Computed properties of ZrNbCN (P4/nmm)

This crystal was built from ZrN (Fm-3m) by making a 2 + 2 superlattice of N and C (001) planes, then making a 2 + 2 superlattice of Zr and Nb (001) planes.

Quantum ESPRESSO relaxed the cell in PBEsol, with GBRV 1.5 ultrasoft PBEsol pseudopotentials, cutoffs of 40 Ry for the orbitals and 320 Ry for the density, and Gaussian smearing of 0.1 eV. A copy was also relaxed with the machine-learned potential MACE-MPA-0.

Computing times, on virtual CPUs of a shared server
Method | k-points | One run
PBEsol (Quantum ESPRESSO) | 12×12×4 | 88 s on 6 CPUs
r2SCAN (VASP) | 12×12×4 | not given
MACE-MPA-0 | n/a | under 1 s on 1 CPU
One run is the wall time to compute the 8-atom cell from scratch, at fixed geometry with those k-points, plus any analysis of its bands, orbitals and charges, which differs between methods.

The density of states is a broadened average over interpolated bands, and can be 20% or more from the value at the Fermi level itself. The formation energy's elemental references include diamond-cubic C.

The crystal is tetragonal (P4/nmm). Its primitive cell in extended XYZ format, in Å:
8
Lattice="3.1798 0 0 0 3.1798 0 0 0 9.0519" pbc="T T T"
C 0 0 0.031
C 1.59 1.59 2.232
N 0 0 4.523
N 1.59 1.59 6.792
Nb 1.59 1.59 0.062
Nb 0 0 2.201
Zr 1.59 1.59 4.47
Zr 0 0 6.845

At 0 K, MACE-MPA-0 finds no imaginary vibration in a supercell of 32 atoms.

Property | PBEsol | MACE-MPA-0
Formation energy (eV/atom) | −1.287 | −1.167
Volume per atom (Å³) | 11.44 | 11.82
Bulk modulus (GPa) | n/a | 289
Density of states within 0.4 eV of E_F (states/eV per atom) | 0.36 | n/a

It has no band gap in PBEsol, and the states at the Fermi level are mainly Nb d and Zr d.